Tetragonal Ba7AlBi2O2 from first principles

Ba7AlBi2O2 was modelled from Ba7GaBi2O2 (I4/mmm) by replacing Ga by Al.

Method
r2SCAN: meta-GGA DFT (VASP), gave the structure
PBEsol: plane-wave DFT (VASP), relaxed for itself
MACE-MPA-0: machine-learned potential, relaxed for itself

Computing times, on virtual CPUs of a shared Intel Xeon server
Method | k-points | One run
r2SCAN (VASP) | 6×6×6 | 3.1 min on 16 CPUs
PBEsol (VASP) | 6×6×6 | 2.3 min on 16 CPUs
MACE-MPA-0 | n/a | under 1 s on 1 CPU
One run is the wall time to compute the 12-atom cell from scratch, at fixed geometry with those k-points, plus any analysis of its bands, orbitals and charges, which differs between methods.

The density of states is a broadened average over interpolated bands, and can be 20% or more from the value at the Fermi level itself.

Properties
Property | r2SCAN | PBEsol | MACE-MPA-0
Formation energy (eV/atom) | −1.494 | −1.339 | n/a
Volume per atom (Å³) | 35.55 | 33.91 | 36.00
Bulk modulus (GPa) | n/a | n/a | 32
Density of states within 0.4 eV of E_F (states/eV per atom) | 0.46 | 0.48 | n/a

It has no band gap in r2SCAN, and the states at the Fermi level are mainly Al p and Ba d.

Stability
At 0 K, MACE-MPA-0 finds no imaginary vibration in a supercell of 48 atoms.

Structure
The crystal is tetragonal (I4/mmm). Its primitive cell in POSCAR format:
Ba7AlBi2O2
1.0
0 -5.3668 0
-5.3668 0 0
2.6834 -2.6834 -14.8093
O Al Ba Bi
2 1 7 2
Direct
0.096 0.904 0.808
0.904 0.096 0.192
0.5 0.5 0
0 0 0
0.1992 0.8008 0.6016
0.8008 0.1992 0.3984
0.5949 0.9051 0.8102
0.4051 0.0949 0.1898
0.0949 0.4051 0.8102
0.9051 0.5949 0.1898
0.3199 0.6801 0.3602
0.6801 0.3199 0.6398